Ru2IrNi3 (P3m1)

Ru2IrNi3 was modelled from Ru2IrCo3 (P3m1; itself made from Co by substitution) by replacing Co by Ni.

How was it computed?
The geometry is from PBEsol (VASP, 500 eV cutoff) under symmetry constraints. Single-point runs followed with r2SCAN (VASP) and LDA (GPAW). Values from the machine-learned potential PET-OMat-S follow a separate relaxation.

Computing times, on virtual CPUs of a shared Intel Xeon server
Method | k-points | One run
PBEsol (VASP) | 16×16×3 | not given
LDA (GPAW) | 16×16×3 | 26 min on 4 CPUs
r2SCAN (VASP) | 16×16×3 | not given
PET-OMat-S | n/a | under 1 s on 1 CPU
One run is the wall time to compute the 6-atom cell from scratch, at fixed geometry with those k-points, plus any analysis of its bands, orbitals and charges, which differs between methods.

The density of states is a broadened average over interpolated bands, and can be 20% or more from the value at the Fermi level itself. The spins were started parallel, and another order may lie lower. A review of the runs doubts the spin moment per atom from LDA (GPAW), as the smearing may have much effect on the result.

Where are the atoms?
{"space_group": "P3m1 (No. 156)", "abc_angstrom": [2.615, 2.615, 12.39], "angles": [90, 90, 120], "sites": [["Ni", "1a", 0, 0, 0.0082], ["Ni", "1b", 0.3333, 0.6667, 0.1652], ["Ni", "1a", 0, 0, 0.4952], ["Ru", "1c", 0.6667, 0.3333, 0.3285], ["Ru", "1b", 0.3333, 0.6667, 0.6636], ["Ir", "1c", 0.6667, 0.3333, 0.8392]]}

What does the calculation predict?
Formation energy (eV/atom): PBEsol gives 0.120, PET-OMat-S gives 0.118
Spin moment per atom (μB): PBEsol gives 0.06, r2SCAN gives 0.30, LDA gives 0.00
Volume per atom (Å³): PBEsol gives 12.23, PET-OMat-S gives 12.66
Bulk modulus (GPa): PET-OMat-S gives 244
Density of states at E_F (states/eV per atom): PBEsol gives 1.44, r2SCAN gives 1.25, LDA gives 1.44

It has no band gap in PBEsol, and the states at the Fermi level are mainly Ni d and Ru d. Local-orbital PBEsol in the program CP2K has no result, as it didn't converge within the allowed steps.

What is known of its stability?
At 0 K, PET-OMat-S finds no imaginary vibration at the zone centre. In PBEsol it is unstable against its elements.